Computed properties of RbLiF2 (Cmcm)

This crystal was modelled from RbLiCl2 (Cmcm) by replacing Cl by F.

How was it computed?
Our DFT code relaxed the cell in r2SCAN, with our DFT code's soft PAW datasets, plane waves to 500 eV, Gaussian smearing of 0.02 eV. A copy was also relaxed with the hybrid HSE06 (our DFT code), PBEsol (our DFT code) and BEEF-vdW (VASP).

Computing times, on virtual CPUs of a shared AMD EPYC server
Method | k-points | One run
r2SCAN (our DFT code) | 7×7×4 | 25 s on 1 CPU
PBEsol (our DFT code) | 7×7×4 | 28 s on 1 CPU
BEEF-vdW (VASP) | 7×7×4 | not given
HSE06 (our DFT code) | 5×5×3 | 48 s on 1 CPU
One run is the wall time to compute the 8-atom cell from scratch, at fixed geometry with those k-points, plus any analysis of its bands, orbitals and charges, which differs between methods. Semilocal runs correct the energies, forces and stresses of HSE06 (our DFT code) for a coarse k-mesh, and a single run's time leaves them out.

BEEF-vdW is a GGA with nonlocal correlation for dispersion forces, fitted with surface chemistry in mind. BEEF-vdW typically makes a semiconductor's gap 0.9 eV too narrow. The HSE06 k-mesh is coarse, which can put its gap about 0.05 eV off.

What does the calculation predict?
Property | r2SCAN | HSE06 | PBEsol | BEEF-vdW
Band gap (eV) | 7.36 | 8.53 | 6.50 | 6.45
Formation energy (eV/atom) | −3.005 | −2.882 | −2.795 | n/a
Volume per atom (Å³) | 15.17 | 15.54 | 15.10 | 16.61
Mean static permittivity | 5.9 | n/a | 6.7 | n/a
Bulk modulus (GPa) | n/a | 37 | 38 | n/a
Harmonic-mean electron mass (m_e) | 0.551 | 0.545 | 0.534 | 0.575
Long-wavelength refractive index | 1.43 | n/a | 1.46 | n/a

In r2SCAN the gap is indirect; the valence edge is mainly F p; the conduction edge is mainly Rb s.

What has been measured?
A sample of this composition has been made, with a cell that fits C2/c (Burns et al., 1965).

What is known of its stability?
At 0 K, r2SCAN finds no imaginary vibration at the zone centre.

Where are the atoms?
The crystal is orthorhombic (Cmcm). Its primitive cell in extended XYZ format, in Å:
8
Lattice="1.7058 -6.0635 0 1.7058 6.0635 0 0 0 5.868" pbc="T T T"
Li 1.706 -4.953 4.401
Li 1.706 4.953 1.467
F 0 0 2.934
F 0 0 0
F 1.706 2.071 4.401
F 1.706 -2.071 1.467
Rb 1.706 -1.67 4.401
Rb 1.706 1.67 1.467